Relaxed structures: Pd

Biaxial strain was applied to pure Pd in the (001) plane. Positive strain is tensile. The atoms and the rest of the lattice relaxed, so that the only stress is the imposed one.

Pd (Fm-3m), +0.75% biaxial strain in the (001) plane, relaxed in PBEsol:
{"group": "I4/mmm", "cell": {"a": 2.761, "c": 3.83}, "sites": [["Pd", "2a", 0, 0, 0]]}

Pd (Fm-3m), +0.75% biaxial strain in the (001) plane, relaxed in r2SCAN:
{"group": "I4/mmm", "cell": {"a": 2.784, "c": 3.859}, "sites": [["Pd", "2a", 0, 0, 0]]}

Pd (Fm-3m), +1.5% biaxial strain in the (001) plane, relaxed in PBEsol:
{"group": "I4/mmm", "cell": {"a": 2.781, "c": 3.783}, "sites": [["Pd", "2a", 0, 0, 0]]}

Pd (Fm-3m), +1.5% biaxial strain in the (001) plane, relaxed in r2SCAN:
{"group": "I4/mmm", "cell": {"a": 2.805, "c": 3.809}, "sites": [["Pd", "2a", 0, 0, 0]]}

Pd (Fm-3m), +2.25% biaxial strain in the (001) plane, relaxed in PBEsol:
{"group": "I4/mmm", "cell": {"a": 2.802, "c": 3.737}, "sites": [["Pd", "2a", 0, 0, 0]]}

Pd (Fm-3m), +2.25% biaxial strain in the (001) plane, relaxed in r2SCAN:
{"group": "I4/mmm", "cell": {"a": 2.826, "c": 3.757}, "sites": [["Pd", "2a", 0, 0, 0]]}

Pd (Fm-3m), +2.25% biaxial strain in the (001) plane, other dimensions held, relaxed in PBEsol:
{"group": "I4/mmm", "cell": {"a": 2.802, "c": 3.875}, "sites": [["Pd", "2a", 0, 0, 0]]}

Pd (Fm-3m), +2.25% biaxial strain in the (001) plane, other dimensions held, relaxed in r2SCAN:
{"group": "I4/mmm", "cell": {"a": 2.826, "c": 3.909}, "sites": [["Pd", "2a", 0, 0, 0]]}
